Relaxed structures: ZnF2

The crystal structure of ZnF2 at 2.5 GPa was changed from rutile to Pnma or fluorite. The composition was held, and the atoms and the lattice relaxed at 2.5 GPa within each structure's symmetry.

ZnF2 (Pnma), at 2.5 GPa, relaxed in PBEsol (GPAW):
{"group": "Pnma", "cell": {"a": 4.851, "b": 3.668, "c": 7.43}, "sites": [["F", "4c", 0.0209, 0.25, 0.1203], ["F", "4c", 0.0909, 0.75, 0.3709], ["Zn", "4c", 0.201, 0.75, 0.1075]]}

ZnF2 (Fm-3m), at 2.5 GPa, relaxed in PBEsol (GPAW):
{"group": "Fm-3m", "cell": {"a": 4.96}, "sites": [["F", "8c", 0.25, 0.25, 0.25], ["Zn", "4a", 0, 0, 0]]}
